Sc2Ge3S6 (R3m)

This crystal was modelled from Sc2Ge3Te6 (R3m; itself made from Ge3Bi2Te6 by substitution) by replacing Te by S.

VASP relaxed the cell in rev-vdW-DF2, with PBE PAW potentials (S, Sc_sv, Ge_d), a 500 eV cutoff, Gaussian smearing of 0.1 eV.

Computing times, on virtual CPUs of a shared server
Method | k-points | One run
rev-vdW-DF2 (VASP) | 10×10×10 | 4.2 min on 12 CPUs
r2SCAN+rVV10 (VASP) | 10×10×10 | 35 min on 8 CPUs
One run is the wall time to compute the 11-atom cell from scratch, at fixed geometry with those k-points, plus any analysis of its bands, orbitals and charges, which differs between methods.

The density of states is a broadened average over interpolated bands, and can be 20% or more from the value at the Fermi level itself. The formation energy's elemental references include the S8 molecule.

The crystal is trigonal, R3m (No. 160, hexagonal axes), with a = 3.638 Å, c = 60.542 Å. Its sites are Sc 3a (0, 0, 0.9977), 3a (0, 0, 0.2767); Ge 3a (0, 0, 0.4559), 3a (0, 0, 0.5445), 3a (0, 0, 0.7282); S 3a (0, 0, 0.0836), 3a (0, 0, 0.1898), 3a (0, 0, 0.3535), 3a (0, 0, 0.6374), 3a (0, 0, 0.8103), 3a (0, 0, 0.9213).

Formation energy (eV/atom): rev-vdW-DF2 gives −1.098
Volume per atom (Å³): rev-vdW-DF2 gives 21.03
Density of states within 0.4 eV of E_F (states/eV per atom): rev-vdW-DF2 gives 0.19

It has no band gap in rev-vdW-DF2, and the states at the Fermi level are mainly Sc d and S p. Local-orbital LDA in the program CP2K disagrees on the volume per atom, giving 19.13 Å³.